Relaxed structures: Co8Ga

In Co8Ga, every Co atom was replaced by Mn, Ru or Ir. Each began in the structure of Co8Ga, and the atoms and the lattice relaxed within its symmetry.

Co8Ga (I4/mmm), spin-polarized, relaxed in GAM (VASP):
{"group": "I4/mmm", "cell": {"a": 7.581, "c": 3.568}, "sites": [["Co", "8h", 0.1712, 0.1712, 0.5], ["Co", "8i", 0, 0.3389, 0], ["Ga", "2a", 0, 0, 0]]}

Mn8Ga (I4/mmm), relaxed in PBEsol (VASP):
{"group": "I4/mmm", "cell": {"a": 7.418, "c": 3.514}, "sites": [["Ga", "2a", 0, 0, 0], ["Mn", "8h", 0.1768, 0.1768, 0.5], ["Mn", "8i", 0, 0.3433, 0]]}

Mn8Ga (I4/mmm), relaxed in GAM (VASP) (doubtful: a missing or small moment may come from starting with too little spin, or none):
{"group": "I4/mmm", "cell": {"a": 7.467, "c": 3.549}, "sites": [["Ga", "2a", 0, 0, 0], ["Mn", "8h", 0.1747, 0.1747, 0.5], ["Mn", "8i", 0, 0.3421, 0]]}

Ru8Ga (I4/mmm), relaxed in GAM (VASP):
{"group": "I4/mmm", "cell": {"a": 8.101, "c": 3.8}, "sites": [["Ga", "2a", 0, 0, 0], ["Ru", "8h", 0.1714, 0.1714, 0.5], ["Ru", "8i", 0, 0.3391, 0]]}

Ir8Ga (I4/mmm), relaxed in PBEsol (VASP):
{"group": "I4/mmm", "cell": {"a": 8.127, "c": 3.853}, "sites": [["Ga", "2a", 0, 0, 0], ["Ir", "8h", 0.1702, 0.1702, 0.5], ["Ir", "8i", 0, 0.3322, 0]]}

Ir8Ga (I4/mmm), relaxed in GAM (VASP):
{"group": "I4/mmm", "cell": {"a": 8.182, "c": 3.874}, "sites": [["Ga", "2a", 0, 0, 0], ["Ir", "8h", 0.1692, 0.1692, 0.5], ["Ir", "8i", 0, 0.3328, 0]]}

Ru8Ga (I4/mmm), held on the lattice of Co8Ga, relaxed in r2SCAN (VASP):
{"group": "I4/mmm", "cell": {"a": 7.515, "c": 3.542}, "sites": [["Ga", "2a", 0, 0, 0], ["Ru", "8h", 0.1687, 0.1687, 0.5], ["Ru", "8i", 0, 0.3357, 0]]}

Ru8Ga (I4/mmm), held on the lattice of Co8Ga, relaxed in PBEsol (VASP):
{"group": "I4/mmm", "cell": {"a": 7.41, "c": 3.482}, "sites": [["Ga", "2a", 0, 0, 0], ["Ru", "8h", 0.1684, 0.1684, 0.5], ["Ru", "8i", 0, 0.3353, 0]]}

Ru8Ga (I4/mmm), held on the lattice of Co8Ga, relaxed in GAM (VASP):
{"group": "I4/mmm", "cell": {"a": 7.582, "c": 3.569}, "sites": [["Ga", "2a", 0, 0, 0], ["Ru", "8h", 0.169, 0.169, 0.5], ["Ru", "8i", 0, 0.3361, 0]]}
